Relaxed structures: Mg3ZnO4

One point defect at a time was put into Mg3ZnO4: O vacancy (site 2 of 4); O vacancy (site 3 of 4); Zn-on-Mg antisite (site 2 of 3). The perfect cell has 32 atoms. Its lattice was held, and the atoms relaxed.

Mg3ZnO4 (Pm), relaxed in PBEsol (VASP):
{"group": "Pm", "cell": {"a": 5.105, "b": 3.283, "c": 5.659, "beta": 90.01}, "sites": [["Mg", "1a", 0.4949, 0, 0.6677], ["Mg", "1a", 0.9899, 0, 0.3314], ["Mg", "1b", 0.493, 0.5, 0.1662], ["O", "1a", 0.1049, 0, 0.6651], ["O", "1a", 0.6017, 0, 0.3328], ["O", "1b", 0.1039, 0.5, 0.1692], ["O", "1b", 0.6016, 0.5, 0.833], ["Zn", "1b", 0.9916, 0.5, 0.8346]]}

A neutral O vacancy (site 2 of 4) in Mg3ZnO4 (Pm), 32-atom cell, relaxed in PBEsol (VASP):
31
Lattice="-5.1049 0 -5.659 5.1057 0 -5.6596 5.1053 -6.5652 -0.0003" pbc="T T T"
O 0.521 -1.666 -10.364
Mg -0.067 -0.025 -9.466
O 3.062 -3.281 -9.438
O 5.661 -3.281 -7.592
O 0.556 -0.001 -7.591
Mg 2.497 -6.561 -7.543
Mg 7.661 -6.555 -7.543
O 0.506 -3.317 -7.524
Mg 2.497 -3.287 -7.543
O 3.103 -4.924 -6.64
Zn 5.09 -4.924 -6.628
O -2.037 -1.633 -6.616
Zn -0.042 -1.643 -6.611
O 3.068 -1.65 -6.616
Zn 5.063 -1.64 -6.611
Zn 0.02 -4.924 -6.308
Mg 2.577 -4.924 -4.767
O 5.619 -4.924 -4.716
Mg 7.607 -4.924 -4.728
Mg -2.599 -1.641 -4.733
O 0.52 -1.617 -4.705
Mg 2.507 -1.641 -4.734
O 3.056 -6.556 -3.797
Mg 5.049 -6.547 -3.762
Mg -0.067 -3.257 -3.807
O 3.056 -3.292 -3.797
Mg 5.049 -3.301 -3.762
O 3.062 -0.002 -3.779
O 5.611 -6.531 -1.865
Mg 2.556 -3.293 -1.883
O 3.094 -4.924 -0.934

A neutral O vacancy (site 3 of 4) in Mg3ZnO4 (Pm), 32-atom cell, relaxed in PBEsol (VASP):
31
Lattice="-5.1049 0 -5.659 5.1057 0 -5.6596 5.1053 -6.5652 -0.0003" pbc="T T T"
O 0.528 -1.644 -10.364
O 3.071 -3.282 -9.437
Mg -0.052 0 -9.444
O 0.533 -3.28 -7.554
O 5.639 -3.285 -7.554
O 0.536 0 -7.554
Mg 2.523 -3.273 -7.543
Mg -2.571 0 -7.531
Mg 2.525 0 -7.54
Zn -0.044 -4.924 -6.602
O 3.069 -4.915 -6.606
Zn 5.06 -4.924 -6.593
O -2.036 -1.651 -6.605
Zn -0.045 -1.641 -6.593
O 3.07 -1.636 -6.601
Zn 5.061 -1.642 -6.602
O 0.528 -4.922 -4.704
Mg 2.513 -4.921 -4.722
O 5.641 -4.923 -4.701
Mg 7.628 -4.926 -4.716
Mg -2.592 -1.644 -4.722
O 0.536 -1.642 -4.701
Mg 2.523 -1.64 -4.716
Mg -0.054 -3.279 -3.781
O 3.071 -3.283 -3.778
Mg 5.052 -3.286 -3.781
Mg -0.025 0 -3.784
O 3.071 0 -3.77
Mg 2.522 -3.292 -1.884
O 0.542 0 -1.896
O 3.07 -4.929 -0.942

A neutral Zn-on-Mg antisite (site 2 of 3) in Mg3ZnO4 (Pm), 32-atom cell, relaxed in PBEsol (VASP):
32
Lattice="-5.1049 0 -5.659 5.1057 0 -5.6596 5.1053 -6.5652 -0.0003" pbc="T T T"
O 0.539 -1.649 -10.362
O 3.071 -3.287 -9.435
Mg -0.03 0 -9.447
O 0.536 -3.279 -7.552
O 5.641 -3.286 -7.552
Mg -2.585 0 -7.554
O 0.551 0 -7.556
Mg 2.525 -3.281 -7.539
Mg 2.542 0 -7.533
Zn -0.046 -4.914 -6.591
O 3.07 -4.927 -6.612
Zn 5.059 -4.935 -6.604
Zn 5.06 -1.652 -6.591
O -2.035 -1.638 -6.612
Zn -0.047 -1.631 -6.604
O 3.071 -1.644 -6.598
O 0.539 -4.916 -4.702
Mg 2.525 -4.916 -4.726
O 5.633 -4.922 -4.708
Mg 7.622 -4.936 -4.711
Mg -2.58 -1.649 -4.725
O 0.528 -1.643 -4.707
Mg 2.516 -1.629 -4.711
Mg -0.055 -3.28 -3.777
O 3.071 -3.278 -3.775
Mg 5.051 -3.285 -3.778
O -2.065 0 -3.778
Zn -0.072 0 -3.783
O 3.1 0 -3.775
Mg 2.525 -3.285 -1.88
O 0.527 0 -1.886
O 3.071 -4.921 -0.938
